Relaxed structures: Y2PtNiC

One point defect at a time was put into Y2PtNiC: C vacancy; Ni vacancy; Pt vacancy. The perfect cell has 30 atoms. Its lattice was held, and the atoms relaxed.

Y2PtNiC (P4/mmm), relaxed in N12 (VASP):
{"group": "P4/mmm", "cell": {"a": 4.88, "c": 3.605}, "sites": [["C", "1b", 0, 0, 0.5], ["Ni", "1a", 0, 0, 0], ["Pt", "1c", 0.5, 0.5, 0], ["Y", "2e", 0, 0.5, 0.5]]}

A neutral C vacancy in Y2PtNiC (P4/mmm), 30-atom cell, relaxed in r2SCAN (our DFT code):
{"group": "I4/mmm", "cell": {"a": 7.007, "c": 21.576}, "sites": [["C", "2b", 0, 0, 0.5], ["C", "4e", 0, 0, 0.1606], ["C", "4e", 0, 0, 0.3315], ["Ni", "4e", 0, 0, 0.0753], ["Ni", "4e", 0, 0, 0.2472], ["Ni", "4e", 0, 0, 0.4163], ["Pt", "4d", 0, 0.5, 0.25], ["Pt", "8g", 0, 0.5, 0.0806], ["Y", "8h", 0.2487, 0.2487, 0], ["Y", "16m", 0.2495, 0.2495, 0.1658]]}

A neutral C vacancy in Y2PtNiC (P4/mmm), 30-atom cell, relaxed in PBEsol (our DFT code):
{"group": "I4/mmm", "cell": {"a": 6.932, "c": 21.503}, "sites": [["C", "2b", 0, 0, 0.5], ["C", "4e", 0, 0, 0.1599], ["C", "4e", 0, 0, 0.3309], ["Ni", "4e", 0, 0, 0.0744], ["Ni", "4e", 0, 0, 0.2465], ["Ni", "4e", 0, 0, 0.416], ["Pt", "4d", 0, 0.5, 0.25], ["Pt", "8g", 0, 0.5, 0.0805], ["Y", "8h", 0.2491, 0.2491, 0], ["Y", "16m", 0.2496, 0.2496, 0.1658]]}

A neutral C vacancy in Y2PtNiC (P4/mmm), 30-atom cell, relaxed in N12 (VASP):
{"group": "I4/mmm", "cell": {"a": 6.902, "c": 21.631}, "sites": [["C", "2b", 0, 0, 0.5], ["C", "4e", 0, 0, 0.1604], ["C", "4e", 0, 0, 0.3312], ["Ni", "4e", 0, 0, 0.0751], ["Ni", "4e", 0, 0, 0.2469], ["Ni", "4e", 0, 0, 0.4161], ["Pt", "4d", 0, 0.5, 0.25], ["Pt", "8g", 0, 0.5, 0.0805], ["Y", "8h", 0.2497, 0.2497, 0.5], ["Y", "16m", 0.2495, 0.2495, 0.1658]]}

A neutral Ni vacancy in Y2PtNiC (P4/mmm), 30-atom cell, relaxed in r2SCAN (our DFT code):
{"group": "I4/mmm", "cell": {"a": 7.007, "c": 21.576}, "sites": [["C", "4e", 0, 0, 0.0859], ["C", "4e", 0, 0, 0.2531], ["C", "4e", 0, 0, 0.4175], ["Ni", "2b", 0, 0, 0.5], ["Ni", "4e", 0, 0, 0.1698], ["Ni", "4e", 0, 0, 0.3352], ["Pt", "4c", 0, 0.5, 0], ["Pt", "8g", 0, 0.5, 0.1681], ["Y", "8f", 0.25, 0.25, 0.25], ["Y", "16m", 0.246, 0.246, 0.0827]]}

A neutral Ni vacancy in Y2PtNiC (P4/mmm), 30-atom cell, relaxed in PBEsol (our DFT code):
{"group": "I4/mmm", "cell": {"a": 6.932, "c": 21.503}, "sites": [["C", "4e", 0, 0, 0.0844], ["C", "4e", 0, 0, 0.2522], ["C", "4e", 0, 0, 0.4173], ["Ni", "2b", 0, 0, 0.5], ["Ni", "4e", 0, 0, 0.1686], ["Ni", "4e", 0, 0, 0.3348], ["Pt", "4c", 0, 0.5, 0], ["Pt", "8g", 0, 0.5, 0.1677], ["Y", "8f", 0.25, 0.25, 0.25], ["Y", "16m", 0.2464, 0.2464, 0.0826]]}

A neutral Ni vacancy in Y2PtNiC (P4/mmm), 30-atom cell, relaxed in N12 (VASP):
{"group": "I4/mmm", "cell": {"a": 6.902, "c": 21.631}, "sites": [["C", "4e", 0, 0, 0.0831], ["C", "4e", 0, 0, 0.2522], ["C", "4e", 0, 0, 0.4175], ["Ni", "2b", 0, 0, 0.5], ["Ni", "4e", 0, 0, 0.1682], ["Ni", "4e", 0, 0, 0.3351], ["Pt", "4c", 0, 0.5, 0], ["Pt", "8g", 0, 0.5, 0.1672], ["Y", "8f", 0.25, 0.25, 0.25], ["Y", "16m", 0.2463, 0.2463, 0.0829]]}

A neutral Pt vacancy in Y2PtNiC (P4/mmm), 30-atom cell, relaxed in r2SCAN (our DFT code):
{"group": "I4/mmm", "cell": {"a": 7.007, "c": 21.576}, "sites": [["C", "4d", 0, 0.5, 0.25], ["C", "8g", 0, 0.5, 0.0828], ["Ni", "4c", 0, 0.5, 0], ["Ni", "8g", 0, 0.5, 0.1665], ["Pt", "2a", 0, 0, 0], ["Pt", "4e", 0, 0, 0.1652], ["Pt", "4e", 0, 0, 0.3347], ["Y", "8f", 0.25, 0.25, 0.25], ["Y", "16m", 0.2475, 0.2475, 0.0849]]}

A neutral Pt vacancy in Y2PtNiC (P4/mmm), 30-atom cell, relaxed in PBEsol (our DFT code):
{"group": "I4/mmm", "cell": {"a": 6.932, "c": 21.503}, "sites": [["C", "4d", 0, 0.5, 0.25], ["C", "8g", 0, 0.5, 0.0828], ["Ni", "4c", 0, 0.5, 0], ["Ni", "8g", 0, 0.5, 0.1665], ["Pt", "2a", 0, 0, 0], ["Pt", "4e", 0, 0, 0.1651], ["Pt", "4e", 0, 0, 0.3341], ["Y", "8f", 0.25, 0.25, 0.25], ["Y", "16m", 0.2476, 0.2476, 0.0849]]}

A neutral Pt vacancy in Y2PtNiC (P4/mmm), 30-atom cell, relaxed in N12 (VASP):
{"group": "I4/mmm", "cell": {"a": 6.902, "c": 21.631}, "sites": [["C", "4d", 0, 0.5, 0.25], ["C", "8g", 0, 0.5, 0.083], ["Ni", "4c", 0, 0.5, 0], ["Ni", "8g", 0, 0.5, 0.1669], ["Pt", "2a", 0, 0, 0], ["Pt", "4e", 0, 0, 0.1654], ["Pt", "4e", 0, 0, 0.3324], ["Y", "8f", 0.25, 0.25, 0.25], ["Y", "16m", 0.2489, 0.2489, 0.0842]]}
